Ta3Ti3CN2 (P3m1)

Ta3Ti3CN2 was built from Ta3Nb3CN2 (P3m1; itself made from Nb2N by substitution) by replacing Nb by Ti.

How was it computed?
The geometry is from r2SCAN (500 eV cutoff) under symmetry constraints. Values from the hybrid HSE06 follow a separate relaxation.

Computing times, on virtual CPUs of a shared AMD EPYC server
Method | k-points | One run
r2SCAN | 13×13×3 | 72 s on 1 CPU
r2SCAN+SOC | 13×13×3 | 1.9 min on 6 CPUs
HSE06 | 12×12×3 | 70 s on 6 CPUs
PBEsol+DMFT (w2dynamics) | 14×14×4 | not given
One run is the wall time to compute the 9-atom cell from scratch, at fixed geometry with those k-points, plus any analysis of its bands, orbitals and charges, which differs between methods. DMFT's k-points and times are for primitive cells, which can have fewer atoms, and one run covers its bands and all the iterations of its loop.

The formation energy's elemental references include diamond-cubic C. The resistivity is only the part that phonons cause in a perfect, ordered crystal, by the Boltzmann equation with harmonic phonons and no thermal expansion. In tests, half of 74 compounds measured 1.1 to 2 times r2SCAN's value, or 1.2 to 2.1 times PBEsol's, in part from their defects. A quarter measured more, carbides often several times as much, and a few about a third less than was computed. Spin-orbit coupling is left out, and can matter with Ta: in tests with Ta, W, Re, Ir and Pt, leaving it out put the resistivity 4 to 36% low. The mean over directions is the inverse of the mean conductivity, and is near a polycrystal's value. HSE06 tends to make a metal's bands too wide and its moments too large, so a GGA is often nearer to measurement.

Where are the atoms?
The crystal is trigonal (P3m1). Its primitive cell in extended XYZ format, in Å:
9
Lattice="3.0434 0 0 -1.5217 2.6357 0 0 0 14.5803" pbc="T T T"
C 0 0 2.414
N 0 0 7.262
N 0 0 12.089
Ti 1.522 0.879 1.211
Ti 1.522 0.879 6.098
Ti 1.522 0.879 10.929
Ta 0 1.757 3.689
Ta 0 1.757 8.547
Ta 0 1.757 13.373

What does the calculation predict?
Formation energy (eV/atom): r2SCAN gives −1.091, HSE06 gives −1.098
Volume per atom (Å³): r2SCAN gives 12.99, HSE06 gives 12.86
Resistivity from phonons at 300 K (mean over directions), in μΩ cm: r2SCAN gives 53.1

It has no band gap in r2SCAN, and the states at the Fermi level are mainly Ti d and Ta d. It has none in HSE06 either. PBEsol in a DFT program disagrees on the resistivity from phonons at 300 K (mean over directions), giving 86.5 μΩ cm. Dynamical mean-field theory (PBEsol+DMFT in w2dynamics; U = 4.6 eV and J = 0.57 eV on Ti d; a static U of 6 eV on N p) describes the paramagnet at 600 K. Such results depend on U and J, and some true Mott insulators stay metals. The paramagnet is a Fermi liquid. It has a mass enhancement of 1.1 and no large unscreened d moment.

What is known of its stability?
At 0 K, r2SCAN finds no imaginary vibration in a supercell of 450 atoms.